Relaxed structures: BiSbSTe2

Sheets with different numbers of (0001) layers were taken from layered BiSbSTe2, stacked as in the bulk. Each sheet stands free in vacuum, and its atoms and in-plane lattice relaxed.

A sheet of BiSbSTe2 (R3m), 1 layer, relaxed in r2SCAN+rVV10 (VASP):
5
Lattice="4.1953 0 0 -2.0977 3.6333 0 0 0 19.9159" pbc="T T F"
Te 0 2.422 6.486
Bi 2.098 1.211 8.293
S 0 0 10.051
Sb 0 2.422 11.707
Te 2.098 1.211 13.435

A sheet of BiSbSTe2 (R3m), 2 layers, relaxed in r2SCAN+rVV10 (VASP):
10
Lattice="4.2012 0 0 -2.1006 3.6384 0 0 0 29.6284" pbc="T T F"
Te 0 2.426 6.294
Bi 2.101 1.213 8.098
S 0 0 9.852
Sb 0 2.426 11.5
Te 2.101 1.213 13.233
Te 0 0 16.4
Bi 0 2.426 18.212
S 2.101 1.213 19.962
Sb 0 0 21.615
Te 0 2.426 23.339
